Relaxed structures: Ga4Te2SeS

The amount of Si in Ga4Te2SeS was varied, by putting it in place of one Ga atom (site 3 of 8) in cells of 48 and 16 atoms. In each cell the atoms and the lattice relaxed.

Si substituting for Ga (site 3 of 8) in Ga4Te2SeS (P3m1), 4.17% Si, relaxed in PBE+D3(BJ) (VASP):
{"group": "P31m", "cell": {"a": 6.739, "c": 32.017}, "sites": [["Ga", "1a", 0, 0, 0.2131], ["Ga", "2b", "1/3", "2/3", 0.211], ["Ga", "2b", "1/3", "2/3", 0.2871], ["Ga", "3c", 0, 0.3333, 0.7048], ["Ga", "3c", 0, 0.3334, 0.7807], ["Ga", "3c", 0, 0.6662, 0.9698], ["Ga", "3c", 0, 0.6664, 0.0461], ["Ga", "3c", 0, 0.6669, 0.534], ["Ga", "3c", 0, 0.667, 0.4571], ["S", "3c", 0, 0.3333, 0.5629], ["S", "3c", 0, 0.3342, 0.4271], ["Se", "1a", 0, 0, 0.0812], ["Se", "2b", "1/3", "2/3", 0.0815], ["Se", "3c", 0, 0.6699, 0.1774], ["Si", "1a", 0, 0, 0.2904], ["Te", "1a", 0, 0, 0.9273], ["Te", "2b", "1/3", "2/3", 0.9271], ["Te", "3c", 0, 0.6667, 0.6621], ["Te", "3c", 0, 0.6667, 0.8234], ["Te", "3c", 0, 0.6722, 0.3311]]}

Si substituting for Ga (site 3 of 8) in Ga4Te2SeS (P3m1), 12.5% Si, spin-polarized, relaxed in PBE+D3(BJ) (VASP):
16
Lattice="1.9353 3.3521 0 1.9353 -3.3521 0 0 0 -32.2393" pbc="T T T"
Ga 1.935 -1.117 -31.279
Te 0 0 -29.9
Te 1.935 -1.117 -26.564
Ga 1.935 1.117 -25.186
Ga 1.935 1.117 -22.758
Te 1.935 -1.117 -21.383
S 1.935 1.117 -18.177
Ga 1.935 -1.117 -17.231
Ga 1.935 -1.117 -14.768
S 1.935 1.117 -13.8
Te 1.935 -1.117 -10.624
Si 0 0 -9.227
Ga 0 0 -6.776
Se 1.935 -1.117 -5.659
Se 0 0 -2.619
Ga 1.935 -1.117 -1.48
